Computed properties of AuAg2Sn3 (P63/mmc)

AuAg2Sn3 was derived from AuCu2Sn3 (P63/mmc; itself made from SnCu by substitution) by replacing Cu by Ag.

r2SCAN: meta-GGA DFT (VASP), gave the structure
HSE06: hybrid DFT (VASP), at the r2SCAN geometry
PBEsol: plane-wave DFT (VASP), relaxed for itself
SevenNet-0: machine-learned potential, relaxed for itself

Computing times, on virtual CPUs of a shared AMD EPYC server
Method | k-points | One run
r2SCAN (VASP) | 8×8×2 | not given
r2SCAN (GPAW) | 8×8×2 | 9.1 min on 8 CPUs
PBEsol (VASP) | 8×8×2 | not given
MS2 (VASP) | 8×8×2 | not given
MS1 (VASP) | 8×8×2 | not given
HSE06 (VASP) | 8×8×2 | not given
sX-LDA (VASP) | 8×8×2 | not given
SevenNet-0 | n/a | under 1 s on 1 CPU
One run is the wall time to compute the 12-atom cell from scratch, at fixed geometry with those k-points, plus any analysis of its bands, orbitals and charges, which differs between methods. HSE06 (VASP) takes its exact exchange from every second k-point along each axis. sX-LDA (VASP) takes its exact exchange from every second k-point along each axis.

HSE06 tends to make a metal's bands too wide and its moments too large, so a GGA is often nearer to measurement. The density of states is a broadened average over interpolated bands, and can be 20% or more from the value at the Fermi level itself.

Hexagonal, P63/mmc (No. 194), with a = 4.366 Å, c = 16.779 Å
Ag 4e (0, 0, 0.1673)
Sn 4f (2/3, 1/3, 0.0795), 2c (1/3, 2/3, 1/4)
Au 2a (0, 0, 0)

Property | r2SCAN | HSE06 | PBEsol | SevenNet-0
Formation energy (eV/atom) | −0.003 | n/a | −0.094 | −0.084
Volume per atom (Å³) | 23.09 | n/a | 22.44 | 23.80
Density of states within 0.4 eV of E_F (states/eV per atom) | 0.34 | 0.29 | 0.35 | n/a

It has no band gap in r2SCAN. It has none in HSE06 or sX-LDA either.

At 0 K, SevenNet-0 finds almost no stiffness against one strain.